Relaxed structures: TaNb3S8

Biaxial strain was applied to TaNb3S8 in the (001) plane. Positive strain is tensile. Indices refer to the conventional cell of the ordered crystal (P2/m). The atoms and the rest of the lattice relaxed, so that the only stress is the imposed one.

TaNb3S8 (P2/m), -1.5% biaxial strain in the (001) plane, relaxed in PBEsol (Quantum ESPRESSO):
{"group": "P2/m", "cell": {"a": 6.118, "b": 3.244, "c": 11.259, "beta": 90.04}, "sites": [["Nb", "1c", 0, 0, 0.5], ["Nb", "2n", 0.4976, 0.5, 0.2503], ["S", "2m", 0.3363, 0, 0.6193], ["S", "2m", 0.3378, 0, 0.1166], ["S", "2n", 0.1593, 0.5, 0.8684], ["S", "2n", 0.1645, 0.5, 0.3685], ["Ta", "1a", 0, 0, 0]]}

TaNb3S8 (P2/m), -0.75% biaxial strain in the (001) plane, relaxed in PBEsol (Quantum ESPRESSO):
{"group": "P2/m", "cell": {"a": 6.165, "b": 3.268, "c": 11.171, "beta": 90.05}, "sites": [["Nb", "1c", 0, 0, 0.5], ["Nb", "2n", 0.4974, 0.5, 0.2504], ["S", "2m", 0.3354, 0, 0.6197], ["S", "2m", 0.3368, 0, 0.117], ["S", "2n", 0.1598, 0.5, 0.8687], ["S", "2n", 0.1654, 0.5, 0.369], ["Ta", "1a", 0, 0, 0]]}

TaNb3S8 (P2/m), +0.75% biaxial strain in the (001) plane, relaxed in PBEsol (Quantum ESPRESSO):
{"group": "P2/m", "cell": {"a": 6.258, "b": 3.318, "c": 11.006, "beta": 90.06}, "sites": [["Nb", "1c", 0, 0, 0.5], ["Nb", "2n", 0.4971, 0.5, 0.2506], ["S", "2m", 0.3334, 0, 0.6209], ["S", "2m", 0.3343, 0, 0.1184], ["S", "2n", 0.1613, 0.5, 0.8698], ["S", "2n", 0.1676, 0.5, 0.3703], ["Ta", "1a", 0, 0, 0]]}

TaNb3S8 (P2/m), +1.5% biaxial strain in the (001) plane, relaxed in PBEsol (Quantum ESPRESSO):
{"group": "P2/m", "cell": {"a": 6.305, "b": 3.343, "c": 10.925, "beta": 90.06}, "sites": [["Nb", "1c", 0, 0, 0.5], ["Nb", "2n", 0.4969, 0.5, 0.2507], ["S", "2m", 0.3326, 0, 0.6216], ["S", "2m", 0.3332, 0, 0.1191], ["S", "2n", 0.1618, 0.5, 0.8703], ["S", "2n", 0.1685, 0.5, 0.3709], ["Ta", "1a", 0, 0, 0]]}

TaNb3S8 (P2/m), +1.5% biaxial strain in the (001) plane, other dimensions held, relaxed in PBEsol (Quantum ESPRESSO):
{"group": "P2/m", "cell": {"a": 6.305, "b": 3.343, "c": 11.088, "beta": 90.05}, "sites": [["Nb", "1c", 0, 0, 0.5], ["Nb", "2n", 0.4966, 0.5, 0.2509], ["S", "2m", 0.3285, 0, 0.6251], ["S", "2m", 0.3291, 0, 0.1225], ["S", "2n", 0.1658, 0.5, 0.8738], ["S", "2n", 0.1726, 0.5, 0.3744], ["Ta", "1a", 0, 0, 0]]}
